Relaxed structures: SnMoSe4

In SnMoSe4, one Se atom in 16 (next to 3 Mo) was replaced by As or I. All runs used one cell of 24 atoms, in which the atoms and the lattice relaxed.

As substituting for Se (next to 3 Mo) in SnMoSe4 (P-6m2), 1 in 16, relaxed in PBE+D3(BJ) (VASP):
{"group": "P3m1", "cell": {"a": 7.063, "c": 12.077}, "sites": [["As", "1a", 0, 0, 0.1354], ["Mo", "1b", "1/3", "2/3", 0.0039], ["Mo", "3d", 0.335, 0.1675, 0.0035], ["Se", "1a", 0, 0, 0.8745], ["Se", "1b", "1/3", "2/3", 0.3507], ["Se", "1b", "1/3", "2/3", 0.6442], ["Se", "3d", 0.0016, 0.5008, 0.8718], ["Se", "3d", 0.3321, 0.166, 0.6437], ["Se", "3d", 0.3322, 0.1661, 0.348], ["Se", "3d", 0.5001, 0.0002, 0.134], ["Sn", "1a", 0, 0, 0.4961], ["Sn", "3d", 0.5005, 0.0009, 0.4974]]}

I substituting for Se (next to 3 Mo) in SnMoSe4 (P-6m2), 1 in 16, relaxed in PBE+D3(BJ) (VASP):
{"group": "P3m1", "cell": {"a": 7.041, "c": 12.677}, "sites": [["I", "1a", 0, 0, 0.1432], ["Mo", "1b", "1/3", "2/3", 0.9944], ["Mo", "3d", 0.3411, 0.1706, 0.998], ["Se", "1a", 0, 0, 0.8765], ["Se", "1b", "1/3", "2/3", 0.3721], ["Se", "1b", "1/3", "2/3", 0.6584], ["Se", "3d", 0.0024, 0.5012, 0.1226], ["Se", "3d", 0.3102, 0.1551, 0.6385], ["Se", "3d", 0.3569, 0.1784, 0.3543], ["Se", "3d", 0.5017, 0.0034, 0.8694], ["Sn", "1a", 0, 0, 0.4743], ["Sn", "3d", 0.0013, 0.5007, 0.5109]]}
